Relaxed structures: TaRuCo

One point defect at a time was put into TaRuCo: Co vacancy; Ta vacancy. The perfect cell has 36 atoms. Its lattice was held, and the atoms relaxed.

A neutral Co vacancy in TaRuCo (P63/mmc), 36-atom cell, relaxed in r2SCAN:
{"group": "P-62m", "cell": {"a": 7.315, "c": 10.567}, "sites": [["Co", "1b", 0, 0, 0.5], ["Co", "2c", "1/3", "2/3", 0], ["Co", "2d", "1/3", "2/3", 0.5], ["Co", "6i", 0, 0.3294, 0.2488], ["Ru", "6i", 0, 0.6553, 0.1263], ["Ru", "6i", 0, 0.6668, 0.3748], ["Ta", "2e", 0, 0, 0.2457], ["Ta", "3f", 0, 0.3143, 0], ["Ta", "3g", 0, 0.3335, 0.5], ["Ta", "4h", "1/3", "2/3", 0.2488]]}

A neutral Co vacancy in TaRuCo (P63/mmc), 36-atom cell, relaxed in PBEsol:
{"group": "P-62m", "cell": {"a": 7.292, "c": 10.509}, "sites": [["Co", "1a", 0, 0, 0], ["Co", "2c", "1/3", "2/3", 0], ["Co", "2d", "1/3", "2/3", 0.5], ["Co", "6i", 0, 0.6705, 0.2513], ["Ru", "6i", 0, 0.3327, 0.1253], ["Ru", "6i", 0, 0.3456, 0.3739], ["Ta", "2e", 0, 0, 0.2559], ["Ta", "3f", 0, 0.6664, 0], ["Ta", "3g", 0, 0.6887, 0.5], ["Ta", "4h", "1/3", "2/3", 0.2504]]}

A neutral Ta vacancy in TaRuCo (P63/mmc), 36-atom cell, spin-polarized, relaxed in r2SCAN:
{"group": "P-62m", "cell": {"a": 7.315, "c": 10.567}, "sites": [["Co", "2e", 0, 0, 0.1194], ["Co", "3f", 0, 0.2889, 0], ["Co", "3g", 0, 0.3283, 0.5], ["Co", "4h", "1/3", "2/3", 0.2501], ["Ru", "6i", 0, 0.6405, 0.1232], ["Ru", "6i", 0, 0.6588, 0.376], ["Ta", "1b", 0, 0, 0.5], ["Ta", "2c", "1/3", "2/3", 0], ["Ta", "2d", "1/3", "2/3", 0.5], ["Ta", "6i", 0, 0.318, 0.2532]]}

A neutral Ta vacancy in TaRuCo (P63/mmc), 36-atom cell, spin-polarized, relaxed in PBEsol:
{"group": "P-62m", "cell": {"a": 7.292, "c": 10.509}, "sites": [["Co", "2e", 0, 0, 0.3912], ["Co", "3f", 0, 0.6733, 0], ["Co", "3g", 0, 0.703, 0.5], ["Co", "4h", "1/3", "2/3", 0.2506], ["Ru", "6i", 0, 0.346, 0.1239], ["Ru", "6i", 0, 0.3532, 0.3757], ["Ta", "1a", 0, 0, 0], ["Ta", "2c", "1/3", "2/3", 0], ["Ta", "2d", "1/3", "2/3", 0.5], ["Ta", "6i", 0, 0.6893, 0.2497]]}
